Relaxed structures: MnNi3

Films of MnNi3 with (311) faces were cut to different thicknesses. Each has the bulk's composition, and bare surfaces. The in-plane lattice was held at the bulk's, and all atoms relaxed.

The (311) surface of MnNi3 (Pm-3m), 4.2 Å film, spin-polarized, relaxed in PBEsol:
16
Lattice="4.9554 0 0 -2.4777 8.2177 0 0 0 16.1701" pbc="T T F"
Ni 1.213 2.038 6.508
Ni 3.743 2.038 6.508
Mn 0 5.924 6.831
Ni 2.478 6.108 7.063
Ni -1.209 8.049 7.217
Ni 1.209 8.049 7.217
Mn 2.478 3.805 7.523
Ni 0 3.683 7.685
Ni 2.478 1.546 8.486
Mn 0 1.425 8.647
Ni -1.209 5.398 8.953
Ni 1.209 5.398 8.953
Ni 2.478 7.339 9.107
Mn 0 7.523 9.339
Ni 1.265 3.192 9.662
Ni 3.691 3.192 9.662

The (311) surface of MnNi3 (Pm-3m), 4.2 Å film, spin-polarized, relaxed in r2SCAN:
16
Lattice="5.0181 0 0 -2.509 8.3215 0 0 0 16.1701" pbc="T T F"
Ni 1.223 2.048 6.475
Ni 3.795 2.048 6.475
Mn 0 5.982 6.805
Ni 2.509 6.261 7.095
Ni -1.213 8.189 7.204
Ni 1.213 8.189 7.204
Mn 2.509 3.873 7.484
Ni 0 3.688 7.677
Ni 2.509 1.607 8.493
Mn 0 1.423 8.686
Ni -1.213 5.428 8.966
Ni 1.213 5.428 8.966
Ni 2.509 7.356 9.075
Mn 0 7.635 9.365
Ni 1.286 3.247 9.695
Ni 3.732 3.247 9.695

The (311) surface of MnNi3 (Pm-3m), 5.3 Å film, spin-polarized, relaxed in PBEsol:
20
Lattice="4.9554 0 0 -2.4777 8.2177 0 0 0 17.2268" pbc="T T F"
Mn 0 5.931 6.503
Ni 1.237 1.851 6.603
Ni 3.718 1.851 6.603
Ni 2.478 6.082 6.628
Ni 0 3.711 7.525
Mn 2.478 3.781 7.458
Ni -1.215 7.854 7.569
Ni 1.215 7.854 7.569
Mn 0 1.494 8.613
Ni 2.478 1.494 8.613
Ni -1.239 5.603 8.613
Ni 1.239 5.603 8.613
Ni 1.263 3.352 9.658
Ni 3.692 3.352 9.658
Ni 2.478 7.495 9.702
Mn 0 7.425 9.769
Ni 1.237 1.137 10.624
Ni 3.718 1.137 10.624
Ni 0 5.124 10.598
Mn 2.478 5.275 10.724

The (311) surface of MnNi3 (Pm-3m), 5.3 Å film, spin-polarized, relaxed in r2SCAN:
20
Lattice="5.0181 0 0 -2.509 8.3215 0 0 0 17.2268" pbc="T T F"
Mn 0 6.007 6.461
Ni 1.26 1.84 6.566
Ni 3.758 1.84 6.566
Ni 2.509 6.199 6.637
Mn 2.509 3.81 7.433
Ni 0 3.737 7.509
Ni -1.222 7.945 7.57
Ni 1.222 7.945 7.57
Mn 0 1.513 8.613
Ni 2.509 1.513 8.613
Ni -1.255 5.674 8.613
Ni 1.255 5.674 8.613
Ni 1.288 3.402 9.657
Ni 3.731 3.402 9.657
Ni 2.509 7.61 9.718
Mn 0 7.538 9.794
Ni 0 5.149 10.589
Ni 1.26 1.186 10.66
Ni 3.758 1.186 10.66
Mn 2.509 5.34 10.766

The (311) surface of MnNi3 (Pm-3m), 6.3 Å film, spin-polarized, relaxed in PBEsol:
24
Lattice="4.9554 0 0 -2.4777 8.2177 0 0 0 18.2835" pbc="T T F"
Mn 0 5.934 6.52
Ni 1.236 1.856 6.611
Ni 3.72 1.856 6.611
Ni 2.478 6.059 6.63
Ni 0 3.705 7.536
Mn 2.478 3.774 7.463
Ni -1.228 7.862 7.541
Ni 1.229 7.862 7.541
Ni 2.478 1.51 8.617
Ni -1.237 5.587 8.62
Ni 1.237 5.587 8.62
Mn 0 1.482 8.656
Mn 0 7.483 9.628
Ni 1.237 3.378 9.663
Ni 3.719 3.378 9.663
Ni 2.478 7.455 9.666
Ni 1.229 1.103 10.743
Ni 3.727 1.103 10.743
Ni 0 5.259 10.747
Mn 2.478 5.191 10.82
Ni 2.478 2.906 11.654
Ni -1.236 7.109 11.672
Ni 1.236 7.109 11.672
Mn 0 3.031 11.763

The (311) surface of MnNi3 (Pm-3m), 6.3 Å film, spin-polarized, relaxed in r2SCAN:
24
Lattice="5.0181 0 0 -2.509 8.3215 0 0 0 18.2835" pbc="T T F"
Mn 0 6.007 6.468
Ni 1.254 1.853 6.572
Ni 3.764 1.853 6.572
Ni 2.509 6.191 6.634
Ni 0 3.723 7.525
Mn 2.509 3.81 7.463
Ni -1.238 7.968 7.527
Ni 1.238 7.968 7.527
Ni 2.509 1.527 8.618
Ni -1.245 5.653 8.605
Ni 1.245 5.653 8.605
Mn 0 1.503 8.653
Mn 0 7.575 9.631
Ni 1.245 3.425 9.679
Ni 3.773 3.425 9.679
Ni 2.509 7.551 9.666
Ni 1.238 1.11 10.756
Ni 3.78 1.11 10.756
Mn 2.509 5.268 10.821
Ni 0 5.355 10.759
Ni 2.509 2.887 11.65
Ni -1.254 7.225 11.711
Ni 1.254 7.225 11.711
Mn 0 3.071 11.815
